Relaxed structures from a DFT study of S on O's site in Y2O3 (Ia-3)

They can include metastable forms and reference structures, such as a clean host or a free molecule. Learned potentials proposed many of the starting structures, and made any amorphous part.

A periodic cell (O47SY32, charge +3, atomic moments summing to 0.8 μB), relaxed in r2SCAN:
80
Lattice="0 0 -10.6087 0 10.6087 0 10.6087 0 0" pbc="T T T"
Y 5.273 0.001 -10.558
Y 2.64 3.003 -10.584
Y 5.29 5.311 -10.589
Y 7.943 7.609 -10.588
Y 7.879 2.402 -10.494
Y 10.591 5.294 -10.547
Y 2.699 8.237 -10.541
Y 0.129 10.527 -10.37
O 3.763 1.369 -9.582
O 6.785 3.945 -9.539
O 1.466 6.662 -9.533
O 9.131 9.231 -9.528
O 9.537 1.48 -9.295
O 1.036 3.799 -9.226
O 6.335 6.797 -9.215
O 4.274 9.124 -9.205
O 6.649 1.07 -9.078
O 3.903 4.251 -9.117
O 9.207 6.338 -9.095
O 1.403 9.507 -9.009
Y 5.27 2.673 -8.271
Y 10.583 7.897 -8.246
Y 2.312 5.302 -7.939
Y 7.592 5.315 -7.933
Y 3.028 10.605 -7.938
Y 8.257 10.606 -7.934
Y 10.59 2.685 -7.624
Y 5.285 7.942 -7.606
O 1.387 1.062 -6.854
O 9.207 4.261 -6.805
O 3.922 6.345 -6.782
O 6.658 9.554 -6.79
O 4.255 1.493 -6.686
O 6.33 3.816 -6.675
O 1.047 6.806 -6.659
O 9.543 9.11 -6.604
O 1.462 3.937 -6.35
O 9.134 1.362 -6.346
O 6.801 6.688 -6.327
O 3.783 9.23 -6.33
Y 0.112 0.026 -5.452
Y 5.252 0.002 -5.33
Y 2.69 2.365 -5.343
Y 7.941 2.992 -5.311
Y 5.298 5.304 -5.296
Y 10.582 5.333 -5.346
Y 2.656 7.608 -5.296
Y 7.89 8.253 -5.34
O 6.736 1.379 -4.276
O 3.821 3.932 -4.254
O 9.133 6.783 -4.202
O 1.428 9.214 -4.216
O 1.086 1.591 -4.014
O 9.547 3.884 -3.961
O 4.26 6.804 -3.913
O 6.324 9.096 -3.933
O 3.903 1.041 -3.788
O 6.677 4.26 -3.811
O 1.389 6.292 -3.8
O 9.221 9.719 -3.581
Y 5.282 2.688 -2.994
Y 0.102 7.796 -2.913
Y 7.276 10.589 -2.668
Y 3.048 5.315 -2.645
Y 8.267 5.308 -2.648
Y 2.284 10.603 -2.639
S 9.98 0.131 -2.523
Y 0.15 2.918 -2.422
Y 5.269 7.924 -2.277
O 1.418 4.348 -1.464
O 6.675 6.342 -1.471
O 3.906 9.582 -1.472
O 4.257 3.796 -1.36
O 6.431 1.52 -1.348
O 9.556 6.736 -1.346
O 1.091 9.015 -1.252
O 1.271 1.404 -1.077
O 9.154 3.783 -1.102
O 3.822 6.677 -1.022
O 6.749 9.228 -1.016
